Relaxed structures: InGaAl8As10

In InGaAl8As10, every As atom was replaced by P or Sb. Each began in the structure of InGaAl8As10, and the atoms and the lattice relaxed within its symmetry.

InGaAl8P10 (Cm), held on the lattice of InGaAl8As10, relaxed in PBE (VASP):
{"group": "Cm", "cell": {"a": 21.221, "b": 4.092, "c": 11.538, "beta": 105.77}, "sites": [["Al", "2a", 0.1016, 0.5, 0.3057], ["Al", "2a", 0.1021, 0.5, 0.7968], ["Al", "2a", 0.2008, 0, 0.6003], ["Al", "2a", 0.2016, 0, 0.0994], ["Al", "2a", 0.2985, 0.5, 0.3983], ["Al", "2a", 0.2991, 0.5, 0.899], ["Al", "2a", 0.3973, 0, 0.6942], ["Al", "2a", 0.399, 0, 0.2046], ["Ga", "2a", 0.4998, 0.5, 0.5013], ["In", "2a", 0.0002, 0, 0.0006], ["P", "2a", 0.0003, 0.5, 0.1414], ["P", "2a", 0.1014, 0, 0.4282], ["P", "2a", 0.1058, 0, 0.9199], ["P", "2a", 0.1995, 0.5, 0.2233], ["P", "2a", 0.2008, 0.5, 0.7232], ["P", "2a", 0.2984, 0, 0.5208], ["P", "2a", 0.3013, 0, 0.0254], ["P", "2a", 0.3943, 0.5, 0.8142], ["P", "2a", 0.3984, 0.5, 0.3266], ["P", "2a", 0.4997, 0, 0.6268]]}
